Crystal record: Sc4RhPt2Ga (R-3m)

This crystal was built from Sc4RhPd2Ga (R-3m) by replacing Pd by Pt.

How was it computed?
VASP relaxed the cell in r2SCAN, with PBE PAW potentials (Sc_sv, Ga_d, Rh_pv, Pt), a 520 eV cutoff, Gaussian smearing of 0.1 eV. That geometry also served for vdW-DF3-opt2 (Quantum ESPRESSO). A copy was also relaxed with PBEsol (VASP) and the machine-learned potential MACE-MPA-0.

Computing times, on virtual CPUs of a shared Intel Xeon server
Method | k-points | One run
r2SCAN (VASP) | 10×10×10 | not given
r2SCAN (GPAW) | 10×10×10 | 26 min on 8 CPUs
PBEsol (VASP) | 10×10×10 | not given
vdW-DF3-opt2 (Quantum ESPRESSO) | 10×10×10 | not given
MACE-MPA-0 | n/a | under 1 s on 1 CPU
One run is the wall time to compute the 8-atom cell from scratch, at fixed geometry with those k-points, plus any analysis of its bands, orbitals and charges, which differs between methods.

vdW-DF3-opt2 is a nonlocal van der Waals functional of the third generation, whose exchange and kernel were fitted together to molecular dimers. The density of states is a broadened average over interpolated bands, and can be 20% or more from the value at the Fermi level itself.

Where are the atoms?
The crystal is trigonal (R-3m). Its primitive cell in extended XYZ format, in Å:
8
Lattice="-2.3214 4.0209 0 2.3214 4.0209 0 -2.3214 -1.3403 -7.6152" pbc="T T T"
Sc 0 2.681 -4.827
Sc -2.321 4.021 -2.788
Sc -2.321 1.34 -6.716
Sc 0 5.361 -0.899
Ga -2.321 1.34 -3.808
Rh 0 0 0
Pt 0 2.681 -1.906
Pt -2.321 4.021 -5.709

What is known of its stability?
At 0 K, MACE-MPA-0 finds no imaginary vibration in a supercell of 64 atoms.

What does the calculation predict?
Property | r2SCAN | PBEsol | MACE-MPA-0 | vdW-DF3-opt2
Formation energy (eV/atom) | −1.094 | −1.005 | −1.028 | n/a
Volume per atom (Å³) | 17.77 | 17.32 | 17.89 | n/a
Bulk modulus (GPa) | n/a | n/a | 115 | n/a
Density of states at E_F (states/eV per atom) | 0.50 | 0.60 | n/a | 0.61

It has no band gap in r2SCAN.